Relaxed structures: ZrMo2O8

In ZrMo2O8, one Mo atom in 8 was replaced by V, Ta or W. All runs used one cell of 44 atoms, in which the atoms and the lattice relaxed.

ZrMo2O8 (C2/c), relaxed in r2SCAN+rVV10:
{"group": "C2/c", "cell": {"a": 11.491, "b": 7.833, "c": 7.443, "beta": 122.22}, "sites": [["Mo", "8f", 0.2186, 0.2781, 0.758], ["O", "8f", 0.0934, 0.113, 0.5806], ["O", "8f", 0.1355, 0.465, 0.6626], ["O", "8f", 0.1454, 0.2068, 0.2884], ["O", "8f", 0.1528, 0.1664, 0.9386], ["Zr", "4e", 0, 0.0198, 0.25]]}

Ta substituting for Mo in ZrMo2O8 (C2/c), 1 in 8, spin-polarized, relaxed in r2SCAN:
44
Lattice="-1.7606 -3.8917 -6.3342 -1.763 3.9092 -6.3449 11.5995 -0.0007 0.0151" pbc="T T T"
O 3.224 0.318 -11.682
Zr 7.058 0.199 -11.087
O -0.607 0.187 -10.404
O 5.308 -0.8 -10.04
O 8.07 -1.249 -9.885
O 4.012 1.351 -9.111
O 6.804 0.974 -9.004
O 1.536 -0.268 -8.356
O 9.214 2.407 -8.177
O 3.791 -1.728 -8.113
Mo 8.404 -1.644 -7.966
Mo 2.415 2.112 -8.032
Zr 5.057 -0.133 -7.937
Mo 7.47 2.286 -7.877
Ta 2.007 -2.02 -7.751
O 0.678 2.224 -7.76
O 6.676 -1.452 -7.625
O 9.063 -0.193 -7.443
O 3.19 0.853 -6.888
O 9.122 -2.928 -6.817
O 0.376 -2.769 -6.661
O 5.989 1.405 -6.742
O 7.76 2.694 -5.964
O 2.153 -1.457 -5.85
O -1.063 2.974 -5.86
O 4.837 -0.817 -5.767
O -1.027 0.256 -5.231
O 1.382 1.504 -5.069
O 7.294 -2.235 -4.971
Mo 0.598 -2.289 -4.755
Mo 6.276 1.819 -4.824
Mo 5.546 -2.134 -4.689
Zr 2.981 0.16 -4.737
Mo -0.357 1.703 -4.716
O -1.153 -2.366 -4.502
O 4.527 1.628 -4.511
O 6.907 0.371 -4.256
O 1.214 -0.911 -3.684
O 3.968 -1.345 -3.562
O -0.022 1.311 -2.792
O 2.722 0.907 -2.711
O 8.652 -0.158 -2.124
Zr 0.964 -0.124 -1.595
O 4.652 -0.253 -1.08

Ta substituting for Mo in ZrMo2O8 (C2/c), 1 in 8, spin-polarized, relaxed in PBEsol:
44
Lattice="-1.7744 -3.8308 -6.3271 -1.8082 3.8784 -6.3479 11.621 -0.0473 0.063" pbc="T T T"
O 3.255 0.251 -11.644
Zr 7.032 0.179 -11.046
O -0.756 0.161 -10.424
O 5.306 -0.817 -10.001
O 8.07 -1.234 -9.833
O 3.966 1.299 -9.081
O 6.763 0.939 -8.971
O 1.586 -0.124 -8.229
O 3.773 -1.76 -8.108
O 9.196 2.357 -8.136
Mo 2.311 2.013 -8.036
Mo 8.389 -1.648 -7.922
Zr 5.044 -0.171 -7.91
O 0.57 2.215 -7.774
Mo 7.452 2.234 -7.843
Ta 1.969 -1.881 -7.738
O 6.654 -1.474 -7.593
O 9.012 -0.185 -7.372
O 9.125 -2.916 -6.768
O 3.219 0.794 -6.837
O 0.327 -2.651 -6.659
O 5.959 1.366 -6.714
O 7.737 2.63 -5.933
O -1.1 2.981 -5.864
O 2.165 -1.478 -5.806
O 4.827 -0.862 -5.739
O -1.01 0.288 -5.231
O 1.398 1.49 -5.067
O 7.323 -2.225 -4.923
Mo 0.555 -2.244 -4.757
Mo 6.245 1.782 -4.802
Zr 2.972 0.127 -4.693
Mo -0.341 1.739 -4.713
Mo 5.573 -2.145 -4.644
O -1.198 -2.276 -4.504
O 4.49 1.592 -4.505
O 6.848 0.317 -4.23
O 1.209 -0.893 -3.671
O 3.956 -1.382 -3.538
O -0.02 1.332 -2.795
O 2.721 0.906 -2.682
O 8.694 -0.17 -2.095
Zr 0.962 -0.097 -1.59
O 4.616 -0.352 -1.042

Ta substituting for Mo in ZrMo2O8 (C2/c), 1 in 8, spin-polarized, relaxed in r2SCAN+rVV10:
44
Lattice="-1.7728 -3.8497 -6.3099 -1.7799 3.8696 -6.3209 11.611 -0.0076 0.0385" pbc="T T T"
O 3.243 0.293 -11.637
Zr 7.044 0.196 -11.025
O -0.657 0.162 -10.343
O 5.297 -0.79 -9.986
O 8.046 -1.253 -9.826
O 4.006 1.35 -9.064
O 6.786 0.96 -8.951
O 1.59 -0.225 -8.319
O 3.798 -1.749 -8.079
O 9.217 2.368 -8.135
Mo 2.371 2.064 -7.998
Mo 8.379 -1.627 -7.912
Zr 5.045 -0.135 -7.892
Mo 7.474 2.262 -7.83
Ta 2.011 -2.001 -7.713
O 0.633 2.179 -7.726
O 6.651 -1.46 -7.566
O 9.007 -0.164 -7.377
O 3.191 0.823 -6.854
O 9.124 -2.897 -6.767
O 5.971 1.4 -6.699
O 0.356 -2.721 -6.629
O 7.764 2.647 -5.921
O 2.161 -1.466 -5.814
O -1.081 2.949 -5.837
O 4.826 -0.806 -5.731
O -1.006 0.231 -5.228
O 1.385 1.506 -5.065
O 7.309 -2.194 -4.943
Mo 6.255 1.798 -4.786
Mo 0.581 -2.269 -4.728
Mo 5.561 -2.113 -4.659
Zr 2.975 0.158 -4.71
Mo -0.354 1.684 -4.7
O -1.169 -2.326 -4.471
O 4.504 1.632 -4.474
O 6.862 0.342 -4.205
O 1.212 -0.891 -3.669
O 3.951 -1.355 -3.54
O -0.021 1.316 -2.782
O 2.713 0.905 -2.691
O 8.693 -0.136 -2.109
Zr 0.964 -0.116 -1.587
O 4.615 -0.261 -1.054

Ta substituting for Mo in ZrMo2O8 (C2/c), 1 in 8, spin-polarized, relaxed in HSE06:
44
Lattice="-1.7756 -3.9439 -6.3316 -1.7422 3.9141 -6.3232 11.546 0.0526 0.0247" pbc="T T T"
O 3.142 0.312 -11.616
Zr 7.008 0.206 -11.05
O -0.581 0.201 -10.463
O 5.273 -0.805 -9.991
O 8.026 -1.237 -9.866
O 3.996 1.37 -9.063
O 6.773 1.002 -8.954
O 1.639 -0.383 -8.559
O 3.664 -1.573 -8.099
O 9.166 2.438 -8.118
Mo 8.353 -1.661 -7.95
Mo 2.474 2.163 -7.977
Zr 5.056 -0.07 -7.887
Ta 1.92 -2.092 -7.763
Mo 7.437 2.308 -7.823
O 0.751 2.194 -7.714
O 6.636 -1.443 -7.622
O 9.046 -0.239 -7.446
O 9.034 -2.94 -6.799
O 3.242 1.015 -6.789
O 0.301 -2.758 -6.688
O 6.009 1.408 -6.681
O 2.055 -1.407 -5.883
O 7.729 2.751 -5.919
O 4.801 -0.838 -5.763
O -1.031 2.977 -5.848
O -1.059 0.269 -5.23
O 1.344 1.478 -5.017
O 7.195 -2.263 -4.94
Mo 0.564 -2.29 -4.772
Mo 6.3 1.843 -4.766
Mo 5.459 -2.159 -4.675
Zr 2.963 0.15 -4.716
Mo -0.38 1.689 -4.704
O -1.171 -2.413 -4.509
O 4.581 1.565 -4.433
O 7 0.436 -4.238
O 1.177 -0.963 -3.668
O 3.95 -1.353 -3.557
O -0.067 1.258 -2.786
O 2.661 0.83 -2.705
O 8.574 -0.165 -2.071
Zr 0.963 -0.151 -1.6
O 4.647 -0.157 -1.142
